Relaxed structures: Sc2InGaN4

Biaxial strain was applied to Sc2InGaN4 in the (001) plane. Positive strain is tensile. The atoms and the rest of the lattice relaxed, so that the only stress is the imposed one.

Sc2InGaN4 (I4/mmm), -1.5% biaxial strain in the (001) plane, relaxed in PBE (Quantum ESPRESSO):
{"group": "I4/mmm", "cell": {"a": 4.45, "c": 9.141}, "sites": [["Ga", "2a", 0, 0, 0], ["In", "2b", 0, 0, 0.5], ["N", "4c", 0, 0.5, 0], ["N", "4e", 0, 0, 0.2352], ["Sc", "4d", 0, 0.5, 0.25]]}

Sc2InGaN4 (I4/mmm), +1.5% biaxial strain in the (001) plane, relaxed in PBE (Quantum ESPRESSO):
{"group": "I4/mmm", "cell": {"a": 4.586, "c": 8.914}, "sites": [["Ga", "2a", 0, 0, 0], ["In", "2b", 0, 0, 0.5], ["N", "4c", 0, 0.5, 0], ["N", "4e", 0, 0, 0.2355], ["Sc", "4d", 0, 0.5, 0.25]]}

Sc2InGaN4 (I4/mmm), +3% biaxial strain in the (001) plane, relaxed in PBE (Quantum ESPRESSO):
{"group": "I4/mmm", "cell": {"a": 4.653, "c": 8.814}, "sites": [["Ga", "2a", 0, 0, 0], ["In", "2b", 0, 0, 0.5], ["N", "4c", 0, 0.5, 0], ["N", "4e", 0, 0, 0.2354], ["Sc", "4d", 0, 0.5, 0.25]]}

Sc2InGaN4 (I4/mmm), +3% biaxial strain in the (001) plane, other dimensions held, relaxed in PBE (Quantum ESPRESSO):
{"group": "I4/mmm", "cell": {"a": 4.653, "c": 9.021}, "sites": [["Ga", "2a", 0, 0, 0], ["In", "2b", 0, 0, 0.5], ["N", "4c", 0, 0.5, 0], ["N", "4e", 0, 0, 0.2354], ["Sc", "4d", 0, 0.5, 0.25]]}
